Crystal record: Zn2PbSnS4 (P2/m)

This crystal was built from Mg2PbSnS4 (P2/m; itself made from PbS by substitution) by replacing Mg by Zn.

Our DFT code relaxed the cell in r2SCAN, with our DFT code's soft PAW datasets, plane waves to 500 eV, Gaussian smearing of 0.02 eV. That geometry also served for the hybrid HSE06 (VASP). A copy was also relaxed with PBEsol (our DFT code).

Computing times, on virtual CPUs of a shared Intel Xeon server
Method | k-points | One run
r2SCAN (our DFT code) | 4×7×4 | 3.9 min on 1 CPU
r2SCAN (GPAW) | 4×7×4 | not given
PBEsol (our DFT code) | 4×7×4 | 89 s on 1 CPU
rMS-RPBEl (VASP) | 4×7×4 | not given
HSE06 (VASP) | 2×4×2 | not given
PBEsol0 (our DFT code) | 2×4×2 | 2.3 min on 1 CPU
One run is the wall time to compute the 8-atom cell from scratch, at fixed geometry with those k-points, plus any analysis of its bands, orbitals and charges, which differs between methods.

A machine-learned potential finds that this structure, once disturbed, distorts and gains at least 153 meV per atom. Spin-orbit coupling is left out of the properties listed below, though the crystal holds Pb. The formation energy's elemental references include the S8 molecule.

The crystal is monoclinic (P2/m). Its primitive cell in extended XYZ format, in Å:
8
Lattice="6.81 0 0.0564 0 3.8499 0 -2.217 0 6.2728" pbc="T T T"
Zn 0 0 0
Zn -1.108 1.925 3.136
S -0.21 0 4.657
S 0.893 1.925 1.472
S 3.7 1.925 4.857
S 4.803 0 1.672
Sn 3.405 1.925 0.028
Pb 2.296 0 3.165

At 0 K, PBEsol finds it unstable, with imaginary vibration at the zone centre (down to 56i cm⁻¹).

Property | r2SCAN | HSE06 | PBEsol
Band gap (eV) | 0.00 | 0.24 | 0.00
Formation energy (eV/atom) | −0.555 | n/a | −0.486
Volume per atom (Å³) | 20.62 | n/a | 19.96
Bulk modulus (GPa) | n/a | n/a | 76
Shear modulus (GPa) | n/a | n/a | 24

It has no band gap in r2SCAN. The hybrid PBEsol0 in our DFT code disagrees on the band gap, giving 0.79 eV. The hybrid PBEsol0 in the program VASP has no result, as it ends with partly filled bands, in which exact exchange at long range can trap a run.